Relaxed structures: Hg3ZnS4

Films of Hg3ZnS4 with (010) faces were cut to different thicknesses. Each has the bulk's composition, and bare surfaces. Indices refer to the conventional cell of the ordered crystal (Cm). The in-plane lattice was held at the bulk's, and all atoms relaxed.

Hg3ZnS4 (Cm), relaxed in HSE06:
{"group": "Cm", "cell": {"a": 13.604, "b": 4.086, "c": 7.105, "beta": 99.77}, "sites": [["Hg", "2a", 0.006, 0.5, 0.508], ["Hg", "2a", 0.2495, 0.5, 0.2516], ["Hg", "2a", 0.4975, 0.5, 0.9923], ["S", "2a", 0.188, 0, 0.0441], ["S", "2a", 0.1958, 0.5, 0.5832], ["S", "2a", 0.4242, 0, 0.8061], ["S", "2a", 0.44, 0.5, 0.314], ["Zn", "2a", 0.2489, 0, 0.7505]]}

Hg3ZnS4 (Cm), relaxed in PBEsol:
{"group": "Cm", "cell": {"a": 13.49, "b": 4.04, "c": 7.044, "beta": 99.64}, "sites": [["Hg", "2a", 0.0067, 0.5, 0.5091], ["Hg", "2a", 0.2496, 0.5, 0.2521], ["Hg", "2a", 0.4977, 0.5, 0.9916], ["S", "2a", 0.1879, 0, 0.0426], ["S", "2a", 0.1965, 0.5, 0.585], ["S", "2a", 0.4229, 0, 0.8054], ["S", "2a", 0.4402, 0.5, 0.3139], ["Zn", "2a", 0.2485, 0, 0.7503]]}

Hg3ZnS4 (Cm), relaxed in r2SCAN:
{"group": "Cm", "cell": {"a": 13.605, "b": 4.069, "c": 7.104, "beta": 99.58}, "sites": [["Hg", "2a", 0.0071, 0.5, 0.5095], ["Hg", "2a", 0.2496, 0.5, 0.2525], ["Hg", "2a", 0.4977, 0.5, 0.9913], ["S", "2a", 0.1879, 0, 0.0416], ["S", "2a", 0.1966, 0.5, 0.5858], ["S", "2a", 0.4222, 0, 0.805], ["S", "2a", 0.4402, 0.5, 0.3138], ["Zn", "2a", 0.2487, 0, 0.7506]]}

Hg3ZnS4 (Cm), relaxed in r2SCAN+rVV10:
{"group": "Cm", "cell": {"a": 13.542, "b": 4.044, "c": 7.068, "beta": 99.55}, "sites": [["Hg", "2a", 0.0072, 0.5, 0.5099], ["Hg", "2a", 0.2495, 0.5, 0.2529], ["Hg", "2a", 0.4981, 0.5, 0.9912], ["S", "2a", 0.1879, 0, 0.0416], ["S", "2a", 0.1967, 0.5, 0.5858], ["S", "2a", 0.422, 0, 0.8048], ["S", "2a", 0.4401, 0.5, 0.3135], ["Zn", "2a", 0.2485, 0, 0.7502]]}

The (010) surface of Hg3ZnS4 (Cm), 4.0 Å film, relaxed in HSE06:
16
Lattice="7.1047 -0.0082 0 -2.2925 13.4091 0 0 0 15.0202" pbc="T T F"
S 3.759 7.626 6.154
S 1.345 1.108 6.408
S 6.238 4.218 6.397
S 1.306 10.975 6.405
Hg 5.817 6.584 7.065
Hg 3.446 9.916 7.098
Zn 1.031 3.227 7.201
Hg 1.063 13.296 7.253
Hg 2.209 6.592 7.767
Zn -0.115 9.931 7.82
Hg 4.592 3.212 7.922
Hg 4.671 13.289 7.956
S 2.452 4.27 8.615
S 0.199 7.813 8.612
S 5.091 10.922 8.623
S 4.905 0.922 8.867

The (010) surface of Hg3ZnS4 (Cm), 4.0 Å film, relaxed in PBEsol:
16
Lattice="7.0441 0 0 -2.2577 13.2994 0 0 0 15.0202" pbc="T T F"
S 3.742 7.571 6.148
S 1.327 1.111 6.388
S 6.198 4.185 6.375
S 1.299 10.886 6.414
Hg 5.784 6.529 7.081
Hg 3.428 9.837 7.125
Zn 1.026 3.202 7.201
Hg 1.06 13.2 7.269
Hg 2.189 6.55 7.751
Zn -0.103 9.852 7.819
Hg 4.557 3.188 7.895
Hg 4.655 13.178 7.939
S 2.428 4.237 8.606
S 0.199 7.761 8.632
S 5.069 10.835 8.646
S 4.871 0.921 8.872

The (010) surface of Hg3ZnS4 (Cm), 4.0 Å film, relaxed in r2SCAN:
16
Lattice="7.1034 0.0029 0 -2.2711 13.415 0 0 0 15.0202" pbc="T T F"
S 3.775 7.64 6.134
S 1.347 1.128 6.394
S 6.257 4.226 6.385
S 1.307 10.977 6.415
Hg 5.831 6.595 7.08
Hg 3.459 9.926 7.119
Zn 1.033 3.227 7.2
Hg 1.08 13.308 7.277
Hg 2.216 6.6 7.743
Zn -0.103 9.934 7.82
Hg 4.594 3.219 7.901
Hg 4.696 13.303 7.94
S 2.442 4.27 8.605
S 0.211 7.836 8.627
S 5.122 10.934 8.635
S 4.911 0.932 8.886

The (010) surface of Hg3ZnS4 (Cm), 6.1 Å film, relaxed in HSE06:
24
Lattice="7.1047 -0.0082 0 -2.2925 13.4091 0 0 0 17.0403" pbc="T T F"
S 1.155 1.096 6.317
S 3.645 7.539 6.286
S 6.192 4.145 6.359
S 1.178 10.807 6.477
Hg 5.821 6.521 6.803
Hg 0.871 13.208 6.772
Zn 1.106 3.281 6.948
Hg 3.454 9.931 6.876
Hg 0.11 0.23 8.52
S 4.759 0.842 8.52
Hg 5.018 3.363 8.52
S 2.498 4.221 8.52
Hg 2.572 6.848 8.52
S 0.161 7.755 8.52
Zn 0.181 10.128 8.52
S 5.06 11.004 8.52
Zn 1.106 3.281 10.092
Hg 5.821 6.521 10.237
Hg 3.454 9.931 10.164
Hg 0.871 13.208 10.269
S 1.178 10.807 10.563
S 1.155 1.096 10.723
S 6.192 4.145 10.681
S 3.645 7.539 10.754

The (010) surface of Hg3ZnS4 (Cm), 6.1 Å film, relaxed in PBEsol:
24
Lattice="7.0441 0 0 -2.2577 13.2994 0 0 0 17.0403" pbc="T T F"
S 1.133 1.103 6.313
S 3.618 7.474 6.282
S 6.148 4.108 6.358
S 1.16 10.709 6.487
Hg 0.862 13.099 6.822
Hg 5.782 6.471 6.851
Hg 3.426 9.846 6.924
Zn 1.089 3.25 6.999
Hg 0.136 0.241 8.52
S 4.728 0.845 8.52
Hg 4.996 3.356 8.52
S 2.493 4.194 8.52
Hg 2.585 6.806 8.52
S 0.184 7.714 8.52
Zn 0.2 10.059 8.52
S 5.048 10.933 8.52
Zn 1.089 3.25 10.041
Hg 3.426 9.846 10.116
Hg 5.782 6.471 10.19
Hg 0.862 13.099 10.218
S 1.16 10.709 10.553
S 1.133 1.103 10.727
S 6.148 4.108 10.683
S 3.618 7.474 10.758

The (010) surface of Hg3ZnS4 (Cm), 6.1 Å film, relaxed in r2SCAN:
24
Lattice="7.1034 0.0029 0 -2.2711 13.415 0 0 0 17.0403" pbc="T T F"
S 1.149 1.131 6.304
S 3.654 7.55 6.269
S 6.216 4.148 6.351
S 1.187 10.794 6.486
Hg 5.828 6.523 6.823
Hg 0.848 13.192 6.78
Hg 3.482 9.943 6.905
Zn 1.112 3.289 6.978
Hg 0.108 0.265 8.52
S 4.743 0.841 8.52
Hg 5.039 3.362 8.52
S 2.506 4.23 8.52
Hg 2.602 6.876 8.52
S 0.175 7.781 8.52
Zn 0.204 10.132 8.52
S 5.108 11.038 8.52
Zn 1.112 3.289 10.063
Hg 3.482 9.943 10.135
Hg 5.828 6.523 10.217
Hg 0.848 13.192 10.26
S 1.187 10.794 10.555
S 1.149 1.131 10.736
S 6.216 4.148 10.689
S 3.654 7.55 10.771

The (010) surface of Hg3ZnS4 (Cm), 8.1 Å film, relaxed in HSE06:
32
Lattice="7.1047 -0.0082 0 -2.2925 13.4091 0 0 0 19.0605" pbc="T T F"
S 1.261 1.108 6.238
S 3.671 7.547 6.187
S 6.195 4.216 6.336
S 1.202 10.83 6.467
Hg 5.803 6.591 6.99
Hg 3.434 9.885 7.016
Hg 0.958 13.227 6.956
Zn 1.011 3.22 7.067
Hg 0.028 0.013 8.114
Hg 2.368 6.715 8.142
Hg 4.787 3.325 8.174
Zn 0.127 10.103 8.388
S 4.808 0.845 8.639
S 2.395 4.18 8.614
S 5.025 10.935 8.598
S 0.124 7.757 8.654
S 1.27 1.053 10.407
S 3.662 7.55 10.421
S 1.248 10.885 10.446
S 6.171 4.23 10.462
Zn 1.273 3.398 10.673
Hg 3.514 0.011 10.919
Hg -1.118 6.718 10.947
Hg 3.641 10.03 10.886
Hg 4.58 3.18 12.045
Zn -0.135 9.924 11.994
Hg 2.104 6.522 12.104
Hg 4.657 13.296 12.071
S 2.348 4.125 12.593
S 5.049 10.921 12.725
S 0.115 7.812 12.822
S 4.817 0.843 12.874

The (010) surface of Hg3ZnS4 (Cm), 8.1 Å film, relaxed in PBEsol:
32
Lattice="7.0441 0 0 -2.2577 13.2994 0 0 0 19.0605" pbc="T T F"
S 1.244 1.115 6.246
S 3.649 7.49 6.201
S 6.149 4.173 6.352
S 1.183 10.735 6.502
Hg 5.756 6.521 7.041
Hg 0.944 13.121 7.016
Zn 0.999 3.188 7.113
Hg 3.401 9.8 7.075
Hg 0.056 0.031 8.147
Hg 4.769 3.315 8.226
Hg 2.366 6.671 8.163
Zn 0.143 10.029 8.42
S 2.376 4.149 8.631
S 5.004 10.856 8.626
S 4.773 0.84 8.669
S 0.129 7.709 8.681
S 1.258 1.059 10.38
S 6.133 4.207 10.434
S 3.644 7.49 10.392
S 1.247 10.799 10.43
Zn 1.272 3.38 10.641
Hg 3.64 9.965 10.835
Hg 3.495 0.021 10.898
Hg -1.073 6.681 10.913
Zn -0.13 9.838 11.947
Hg 4.53 3.15 11.985
Hg 2.072 6.471 12.044
Hg 4.627 13.171 12.019
S 2.312 4.085 12.558
S 5.02 10.823 12.708
S 0.115 7.764 12.815
S 4.778 0.841 12.86

The (010) surface of Hg3ZnS4 (Cm), 8.1 Å film, relaxed in r2SCAN:
32
Lattice="7.1034 0.0029 0 -2.2711 13.415 0 0 0 19.0605" pbc="T T F"
S 1.281 1.138 6.225
S 3.692 7.561 6.17
S 6.219 4.237 6.335
S 1.209 10.829 6.495
Hg 0.974 13.231 7.015
Zn 1.005 3.217 7.093
Hg 5.809 6.608 7.053
Hg 3.451 9.888 7.073
Hg 0.023 0.001 8.056
Hg 4.781 3.318 8.137
Hg 2.346 6.718 8.087
Zn 0.143 10.112 8.404
S 2.391 4.185 8.614
S 5.06 10.957 8.628
S 4.822 0.853 8.681
S 0.139 7.786 8.697
S 1.275 1.078 10.363
S 6.195 4.249 10.433
S 3.686 7.56 10.379
S 1.255 10.892 10.446
Zn 1.279 3.405 10.656
Hg 3.645 10.026 10.924
Hg 3.482 0.01 10.974
Hg -1.113 6.708 11.004
Hg 4.586 3.18 11.987
Hg 2.11 6.523 12.045
Zn -0.13 9.924 11.968
Hg 4.674 13.316 12.008
S 2.344 4.121 12.565
S 5.084 10.945 12.726
S 0.145 7.845 12.836
S 4.828 0.854 12.891

The (010) surface of Hg3ZnS4 (Cm), 10.1 Å film, relaxed in HSE06:
40
Lattice="7.1047 -0.0082 0 -2.2925 13.4091 0 0 0 21.0807" pbc="T T F"
S 3.606 7.531 6.214
S 1.147 1.104 6.256
S 6.172 4.141 6.342
S 1.158 10.759 6.51
Hg 5.755 6.509 6.836
Hg 0.798 13.146 6.773
Zn 1.039 3.242 7.045
Hg 3.438 9.881 6.965
Hg 2.477 6.752 8.349
Hg 0.07 0.163 8.363
S 4.74 0.819 8.44
Hg 4.882 3.354 8.378
S 0.114 7.735 8.484
Zn 0.137 10.098 8.511
S 5.029 10.974 8.522
S 2.412 4.175 8.601
Hg 3.549 0.007 10.54
S 1.196 1.046 10.54
Zn 1.274 3.406 10.54
S 6.14 4.162 10.54
Hg -1.021 6.712 10.54
S 3.647 7.531 10.54
Hg 3.666 10.091 10.54
S 1.19 10.829 10.54
S 2.412 4.175 12.479
S 4.74 0.819 12.64
S 0.114 7.735 12.597
Zn 0.137 10.098 12.57
S 5.029 10.974 12.558
Hg 0.07 0.163 12.717
Hg 4.882 3.354 12.703
Hg 2.477 6.752 12.732
Zn 1.039 3.242 14.036
Hg 3.438 9.881 14.116
Hg 5.755 6.509 14.245
Hg 0.798 13.146 14.307
S 1.158 10.759 14.571
S 6.172 4.141 14.738
S 1.147 1.104 14.824
S 3.606 7.531 14.866

The (010) surface of Hg3ZnS4 (Cm), 10.1 Å film, relaxed in PBEsol:
40
Lattice="7.0441 0 0 -2.2577 13.2994 0 0 0 21.0807" pbc="T T F"
S 3.579 7.473 6.237
S 1.124 1.119 6.272
S 6.127 4.11 6.369
S 1.15 10.654 6.548
Hg 0.771 13.027 6.83
Hg 5.707 6.459 6.906
Hg 3.42 9.797 7.046
Zn 1.021 3.214 7.112
Hg 0.081 0.175 8.384
S 4.695 0.809 8.448
Hg 4.851 3.324 8.398
Hg 2.472 6.702 8.365
S 0.13 7.691 8.511
Zn 0.151 10.022 8.54
S 2.405 4.145 8.63
S 5.019 10.908 8.556
Hg 3.531 0.008 10.54
S 1.196 1.051 10.54
Zn 1.275 3.384 10.54
S 6.099 4.126 10.54
Hg -0.998 6.651 10.54
S 3.625 7.475 10.54
Hg 3.641 10.017 10.54
S 1.186 10.741 10.54
S 2.405 4.145 12.451
Zn 0.151 10.022 12.541
S 5.019 10.908 12.525
S 4.695 0.809 12.632
S 0.13 7.691 12.57
Hg 0.081 0.175 12.697
Hg 4.851 3.324 12.683
Hg 2.472 6.702 12.716
Zn 1.021 3.214 13.968
Hg 3.42 9.797 14.035
Hg 5.707 6.459 14.174
Hg 0.771 13.027 14.25
S 1.15 10.654 14.532
S 6.127 4.11 14.711
S 1.124 1.119 14.809
S 3.579 7.473 14.844

The (010) surface of Hg3ZnS4 (Cm), 10.1 Å film, relaxed in r2SCAN:
40
Lattice="7.1034 0.0029 0 -2.2711 13.415 0 0 0 21.0807" pbc="T T F"
S 3.606 7.555 6.207
S 1.131 1.151 6.252
S 6.2 4.148 6.351
S 1.201 10.719 6.539
Hg 0.7 13.07 6.727
Hg 5.737 6.507 6.862
Hg 3.522 9.893 7.035
Zn 1.051 3.259 7.088
Hg 2.473 6.779 8.345
Hg 0.049 0.222 8.395
S 4.698 0.799 8.393
Hg 4.889 3.329 8.373
S 0.11 7.761 8.497
Zn 0.175 10.104 8.536
S 2.424 4.193 8.617
S 5.098 11.029 8.552
Hg 3.601 0.03 10.54
S 1.223 1.078 10.54
Zn 1.289 3.424 10.54
S 6.154 4.152 10.54
Hg -1.009 6.681 10.54
S 3.66 7.544 10.54
Hg 3.691 10.105 10.54
S 1.211 10.836 10.54
S 2.424 4.193 12.464
Zn 0.175 10.104 12.545
S 5.098 11.029 12.529
S 0.11 7.761 12.584
Hg 0.049 0.222 12.685
S 4.698 0.799 12.688
Hg 4.889 3.329 12.708
Hg 2.473 6.779 12.735
Zn 1.051 3.259 13.992
Hg 3.522 9.893 14.046
Hg 5.737 6.507 14.218
Hg 0.7 13.07 14.354
S 1.201 10.719 14.542
S 6.2 4.148 14.73
S 1.131 1.151 14.828
S 3.606 7.555 14.873

The (010) surface of Hg3ZnS4 (Cm), 10.1 Å film, relaxed in r2SCAN+rVV10:
40
Lattice="7.0683 0.0053 0 -2.2553 13.3518 0 0 0 21.0807" pbc="T T F"
S 3.576 7.527 6.213
S 1.115 1.148 6.254
S 6.159 4.125 6.357
S 1.205 10.647 6.547
Hg 0.675 12.984 6.732
Hg 5.696 6.473 6.886
Zn 1.045 3.248 7.101
Hg 3.534 9.85 7.071
Hg 0.052 0.254 8.416
S 4.664 0.787 8.385
Hg 4.864 3.31 8.383
Hg 2.458 6.761 8.355
S 0.099 7.725 8.51
Zn 0.187 10.055 8.548
S 2.416 4.182 8.625
S 5.095 11.002 8.569
Hg 3.619 0.02 10.54
S 1.24 1.075 10.54
Zn 1.291 3.413 10.54
S 6.121 4.122 10.54
Hg -1.004 6.636 10.54
S 3.641 7.514 10.54
Hg 3.696 10.064 10.54
S 1.224 10.779 10.54
S 2.416 4.182 12.456
Zn 0.187 10.055 12.533
S 5.095 11.002 12.511
S 0.099 7.725 12.57
Hg 0.052 0.254 12.664
S 4.664 0.787 12.695
Hg 4.864 3.31 12.698
Hg 2.458 6.761 12.725
Zn 1.045 3.248 13.98
Hg 3.534 9.85 14.01
Hg 5.696 6.473 14.194
Hg 0.675 12.984 14.349
S 1.205 10.647 14.534
S 6.159 4.125 14.724
S 1.115 1.148 14.826
S 3.576 7.527 14.868
